Relaxed structures: Pt3Pd5Ge8

Biaxial strain was applied to Pt3Pd5Ge8 in the (100) plane. Positive strain is tensile. Indices refer to the conventional cell of the ordered crystal (Pm). The atoms and the rest of the lattice relaxed, so that the only stress is the imposed one.

Pt3Pd5Ge8 (Pm), -0.5% biaxial strain in the (100) plane, relaxed in PBE (VASP):
{"group": "Pm", "cell": {"a": 5.846, "b": 3.66, "c": 12.452, "beta": 90.04}, "sites": [["Ge", "1a", 0.1854, 0, 0.2902], ["Ge", "1a", 0.1906, 0, 0.7931], ["Ge", "1a", 0.6836, 0, 0.9593], ["Ge", "1a", 0.6871, 0, 0.4577], ["Ge", "1b", 0.3131, 0.5, 0.0419], ["Ge", "1b", 0.3131, 0.5, 0.5414], ["Ge", "1b", 0.813, 0.5, 0.7077], ["Ge", "1b", 0.8143, 0.5, 0.209], ["Pd", "1a", 0.0035, 0, 0.0945], ["Pd", "1a", 0.5045, 0, 0.1543], ["Pd", "1b", 0.4957, 0.5, 0.3462], ["Pd", "1b", 0.9964, 0.5, 0.904], ["Pd", "1b", 0.9974, 0.5, 0.4045], ["Pt", "1a", 0.0013, 0, 0.5957], ["Pt", "1a", 0.5009, 0, 0.6542], ["Pt", "1b", 0.5, 0.5, 0.8463]]}

Pt3Pd5Ge8 (Pm), +0.5% biaxial strain in the (100) plane, relaxed in PBE (VASP):
{"group": "Pm", "cell": {"a": 5.78, "b": 3.697, "c": 12.577, "beta": 90.04}, "sites": [["Ge", "1a", 0.1852, 0, 0.2906], ["Ge", "1a", 0.1907, 0, 0.7935], ["Ge", "1a", 0.6836, 0, 0.9587], ["Ge", "1a", 0.6869, 0, 0.4573], ["Ge", "1b", 0.3131, 0.5, 0.5419], ["Ge", "1b", 0.3135, 0.5, 0.0424], ["Ge", "1b", 0.8131, 0.5, 0.7074], ["Ge", "1b", 0.8146, 0.5, 0.2086], ["Pd", "1a", 0.0027, 0, 0.0946], ["Pd", "1a", 0.5037, 0, 0.1541], ["Pd", "1b", 0.4966, 0.5, 0.3463], ["Pd", "1b", 0.9978, 0.5, 0.904], ["Pd", "1b", 0.9982, 0.5, 0.4044], ["Pt", "1a", 0.4995, 0, 0.654], ["Pt", "1a", 0.9998, 0, 0.5958], ["Pt", "1b", 0.5009, 0.5, 0.8464]]}

Pt3Pd5Ge8 (Pm), +1% biaxial strain in the (100) plane, relaxed in PBE (VASP):
{"group": "Pm", "cell": {"a": 5.747, "b": 3.715, "c": 12.64, "beta": 90.03}, "sites": [["Ge", "1a", 0.1852, 0, 0.2908], ["Ge", "1a", 0.1908, 0, 0.7938], ["Ge", "1a", 0.6836, 0, 0.9584], ["Ge", "1a", 0.6869, 0, 0.457], ["Ge", "1b", 0.313, 0.5, 0.5421], ["Ge", "1b", 0.3136, 0.5, 0.0427], ["Ge", "1b", 0.8131, 0.5, 0.7072], ["Ge", "1b", 0.8148, 0.5, 0.2084], ["Pd", "1a", 0.0023, 0, 0.0947], ["Pd", "1a", 0.5033, 0, 0.154], ["Pd", "1b", 0.4971, 0.5, 0.3464], ["Pd", "1b", 0.9986, 0.5, 0.904], ["Pd", "1b", 0.9987, 0.5, 0.4043], ["Pt", "1a", 0.4986, 0, 0.6539], ["Pt", "1a", 0.999, 0, 0.5959], ["Pt", "1b", 0.5014, 0.5, 0.8465]]}

Pt3Pd5Ge8 (Pm), +1% biaxial strain in the (100) plane, other dimensions held, relaxed in PBE (VASP):
{"group": "Pm", "cell": {"a": 5.813, "b": 3.715, "c": 12.64, "beta": 90.04}, "sites": [["Ge", "1a", 0.1864, 0, 0.2907], ["Ge", "1a", 0.1925, 0, 0.7936], ["Ge", "1a", 0.6845, 0, 0.9585], ["Ge", "1a", 0.6882, 0, 0.4574], ["Ge", "1b", 0.3116, 0.5, 0.5422], ["Ge", "1b", 0.3123, 0.5, 0.0423], ["Ge", "1b", 0.8117, 0.5, 0.7071], ["Ge", "1b", 0.8134, 0.5, 0.2086], ["Pd", "1a", 0.0016, 0, 0.095], ["Pd", "1a", 0.5027, 0, 0.1536], ["Pd", "1b", 0.4977, 0.5, 0.3468], ["Pd", "1b", 0.999, 0.5, 0.9035], ["Pd", "1b", 0.9994, 0.5, 0.4041], ["Pt", "1a", 0.4984, 0, 0.6536], ["Pt", "1a", 0.9986, 0, 0.5963], ["Pt", "1b", 0.5021, 0.5, 0.8467]]}
